Relaxed structures: HfGe2Si3N8

In HfGe2Si3N8, every Hf atom was replaced by Zr or Sn. Each began in the structure of HfGe2Si3N8, and the atoms and the lattice relaxed within its symmetry.

HfGe2Si3N8 (C2), relaxed in rSCAN (VASP):
{"group": "C2", "cell": {"a": 9.548, "b": 6.641, "c": 6.536, "beta": 132.54}, "sites": [["Ge", "4c", 0.1064, 0.4957, 0.8664], ["Hf", "2a", 0, 0.9254, 0], ["N", "4c", 0.0408, 0.251, 0.3057], ["N", "4c", 0.045, 0.7207, 0.2616], ["N", "4c", 0.2104, 0.9684, 0.7351], ["N", "4c", 0.2378, 0.5434, 0.7633], ["Si", "2b", 0, 0.1141, 0.5], ["Si", "4c", 0.2334, 0.7511, 0.6075]]}

ZrGe2Si3N8 (C2), relaxed in r2SCAN (VASP):
{"group": "C2", "cell": {"a": 9.544, "b": 6.686, "c": 6.542, "beta": 132.51}, "sites": [["Ge", "4c", 0.1057, 0.4956, 0.8655], ["N", "4c", 0.041, 0.2529, 0.3066], ["N", "4c", 0.0463, 0.7168, 0.2633], ["N", "4c", 0.2098, 0.9682, 0.736], ["N", "4c", 0.2367, 0.5452, 0.7639], ["Si", "2b", 0, 0.115, 0.5], ["Si", "4c", 0.2335, 0.7516, 0.6087], ["Zr", "2a", 0, 0.9243, 0]]}

ZrGe2Si3N8 (C2), relaxed in rSCAN (VASP):
{"group": "C2", "cell": {"a": 9.542, "b": 6.689, "c": 6.539, "beta": 132.48}, "sites": [["Ge", "4c", 0.1056, 0.4952, 0.8657], ["N", "4c", 0.0413, 0.2522, 0.3073], ["N", "4c", 0.0466, 0.7177, 0.2631], ["N", "4c", 0.2096, 0.9678, 0.7349], ["N", "4c", 0.2371, 0.5457, 0.7633], ["Si", "2b", 0, 0.1145, 0.5], ["Si", "4c", 0.2334, 0.7516, 0.608], ["Zr", "2a", 0, 0.925, 0]]}

SnGe2Si3N8 (C2), relaxed in rSCAN (VASP):
{"group": "C2", "cell": {"a": 9.48, "b": 6.792, "c": 6.64, "beta": 133.92}, "sites": [["Ge", "4c", 0.1118, 0.4944, 0.8638], ["N", "4c", 0.0425, 0.2646, 0.3239], ["N", "4c", 0.0431, 0.7139, 0.2771], ["N", "4c", 0.2143, 0.9687, 0.7394], ["N", "4c", 0.24, 0.0514, 0.2103], ["Si", "2b", 0, 0.1171, 0.5], ["Si", "4c", 0.244, 0.7532, 0.6217], ["Sn", "2a", 0, 0.8905, 0]]}
